Relaxed structures: VTaO4

In VTaO4, every O atom was replaced by S or Se. Each began in the structure of VTaO4, and the atoms and the lattice relaxed within its symmetry.

VTaO4 (P2/c), spin-polarized, relaxed in HSE06:
{"group": "P2/c", "cell": {"a": 4.639, "b": 5.585, "c": 5.039, "beta": 90.84}, "sites": [["O", "4g", 0.2223, 0.1151, 0.0808], ["O", "4g", 0.27, 0.3834, 0.5882], ["Ta", "2e", 0, 0.1757, 0.75], ["V", "2f", 0.5, 0.3462, 0.25]]}

VTaO4 (P2/c), spin-polarized, relaxed in HISS:
{"group": "P2/c", "cell": {"a": 4.627, "b": 5.565, "c": 5.032, "beta": 90.7}, "sites": [["O", "4g", 0.2218, 0.1146, 0.0799], ["O", "4g", 0.2697, 0.3837, 0.589], ["Ta", "2e", 0, 0.1754, 0.75], ["V", "2f", 0.5, 0.3456, 0.25]]}

VTaS4 (P2/c), relaxed in HSE06:
{"group": "P2/c", "cell": {"a": 5.489, "b": 6.918, "c": 5.738, "beta": 90.78}, "sites": [["S", "4g", 0.2495, 0.3784, 0.9229], ["S", "4g", 0.2644, 0.1273, 0.4223], ["Ta", "2e", 0, 0.1033, 0.75], ["V", "2f", 0.5, 0.4188, 0.25]]}

VTaS4 (P2/c), relaxed in HISS:
{"group": "P2/c", "cell": {"a": 5.521, "b": 7.033, "c": 5.762, "beta": 91.83}, "sites": [["S", "4g", 0.2546, 0.3737, 0.9222], ["S", "4g", 0.2562, 0.1234, 0.429], ["Ta", "2e", 0, 0.1078, 0.75], ["V", "2f", 0.5, 0.4285, 0.25]]}

VTaSe4 (P2/c), spin-polarized, relaxed in r2SCAN (doubtful):
{"group": "P2/c", "cell": {"a": 5.686, "b": 7.307, "c": 6.289, "beta": 90.87}, "sites": [["Se", "4g", 0.243, 0.38, 0.9229], ["Se", "4g", 0.2618, 0.1241, 0.4261], ["Ta", "2e", 0, 0.117, 0.75], ["V", "2f", 0.5, 0.3887, 0.25]]}

VTaSe4 (P2/c), spin-polarized, relaxed in HSE06 (doubtful):
{"group": "P2/c", "cell": {"a": 5.675, "b": 7.286, "c": 6.388, "beta": 91.1}, "sites": [["Se", "4g", 0.2467, 0.3839, 0.918], ["Se", "4g", 0.2581, 0.1192, 0.4291], ["Ta", "2e", 0, 0.1252, 0.75], ["V", "2f", 0.5, 0.3818, 0.25]]}

VTaSe4 (P2/c), spin-polarized, relaxed in HISS (doubtful):
{"group": "P2/c", "cell": {"a": 5.693, "b": 7.294, "c": 6.402, "beta": 91.12}, "sites": [["Se", "4g", 0.2512, 0.3833, 0.9163], ["Se", "4g", 0.2523, 0.1168, 0.4284], ["Ta", "2e", 0, 0.1331, 0.75], ["V", "2f", 0.5, 0.3755, 0.25]]}
